Relaxed structures: Ca2BiAsO6

In Ca2BiAsO6, a fraction x of the As atoms was replaced by P. Every composition used one cell of 20 atoms with 2 of these sites, and the atoms and the lattice relaxed.

Ca2BiAsO6 (Cmc21), relaxed in r2SCAN (VASP) (doubtful: two programs disagree under PBEsol):
{"group": "Cmc2_1", "cell": {"a": 8.898, "b": 11.919, "c": 5.57}, "sites": [["As", "4a", 0, 0.182, 0.5422], ["Bi", "4a", 0, 0.4096, 0.9886], ["Ca", "8b", 0.197, 0.106, 0.9986], ["O", "4a", 0, 0.0507, 0.6685], ["O", "4a", 0, 0.1838, 0.2378], ["O", "8b", 0.1522, 0.4975, 0.2484], ["O", "8b", 0.1568, 0.2443, 0.6564]]}

Ca2BiAsO6 (Cmc21), relaxed in OFR2 (VASP):
{"group": "Cmc2_1", "cell": {"a": 8.85, "b": 11.802, "c": 5.549}, "sites": [["As", "4a", 0, 0.1819, 0.5421], ["Bi", "4a", 0, 0.4084, 0.9875], ["Ca", "8b", 0.197, 0.1055, 0.9986], ["O", "4a", 0, 0.0475, 0.667], ["O", "4a", 0, 0.1868, 0.2338], ["O", "8b", 0.1534, 0.497, 0.2473], ["O", "8b", 0.159, 0.2443, 0.6609]]}

Ca4Bi2AsPO12 (Cm), relaxed in PBEsol (VASP) (doubtful: two programs disagree under PBEsol):
{"group": "Cm", "cell": {"a": 11.767, "b": 8.82, "c": 5.503, "beta": 90.39}, "sites": [["As", "2a", 0.1819, 0, 0.5393], ["Bi", "2a", 0.0928, 0.5, 0.487], ["Bi", "2a", 0.4082, 0, 0.985], ["Ca", "4b", 0.1084, 0.2019, 0.9974], ["Ca", "4b", 0.3943, 0.3078, 0.5001], ["O", "2a", 0.0482, 0, 0.6659], ["O", "2a", 0.1847, 0, 0.2287], ["O", "2a", 0.3199, 0.5, 0.7694], ["O", "2a", 0.4385, 0.5, 0.1699], ["O", "4b", 0.0032, 0.3467, 0.7453], ["O", "4b", 0.2451, 0.1596, 0.6564], ["O", "4b", 0.2563, 0.3555, 0.1489], ["O", "4b", 0.4969, 0.1545, 0.248], ["P", "2a", 0.3172, 0.5, 0.0507]]}

Ca4Bi2AsPO12 (Cm), relaxed in OFR2 (VASP):
{"group": "Cm", "cell": {"a": 11.749, "b": 8.792, "c": 5.503, "beta": 90.43}, "sites": [["As", "2a", 0.1812, 0, 0.5392], ["Bi", "2a", 0.0929, 0.5, 0.4895], ["Bi", "2a", 0.408, 0, 0.9872], ["Ca", "4b", 0.1082, 0.2011, 0.9973], ["Ca", "4b", 0.3939, 0.308, 0.4993], ["O", "2a", 0.047, 0, 0.6652], ["O", "2a", 0.1848, 0, 0.2285], ["O", "2a", 0.3199, 0.5, 0.7674], ["O", "2a", 0.4405, 0.5, 0.1671], ["O", "4b", 0.0024, 0.3468, 0.7464], ["O", "4b", 0.2441, 0.1607, 0.6566], ["O", "4b", 0.2576, 0.3545, 0.1485], ["O", "4b", 0.4976, 0.1544, 0.2493], ["P", "2a", 0.3182, 0.5, 0.0493]]}

Ca2BiPO6 (Cmc21), relaxed in PBEsol (VASP):
{"group": "Cmc2_1", "cell": {"a": 8.748, "b": 11.673, "c": 5.461}, "sites": [["Bi", "4a", 0, 0.4065, 0.9872], ["Ca", "8b", 0.1958, 0.1081, 0.999], ["O", "4a", 0, 0.0595, 0.6639], ["O", "4a", 0, 0.179, 0.2631], ["O", "8b", 0.146, 0.243, 0.6449], ["O", "8b", 0.1545, 0.4973, 0.2477], ["P", "4a", 0, 0.1818, 0.5465]]}

Ca2BiPO6 (Cmc21), relaxed in OFR2 (VASP):
{"group": "Cmc2_1", "cell": {"a": 8.723, "b": 11.654, "c": 5.464}, "sites": [["Bi", "4a", 0, 0.4064, 0.9895], ["Ca", "8b", 0.1953, 0.1082, 0.9987], ["O", "4a", 0, 0.0577, 0.6619], ["O", "4a", 0, 0.1789, 0.2619], ["O", "8b", 0.1469, 0.2419, 0.6449], ["O", "8b", 0.1544, 0.498, 0.2489], ["P", "4a", 0, 0.1809, 0.5457]]}
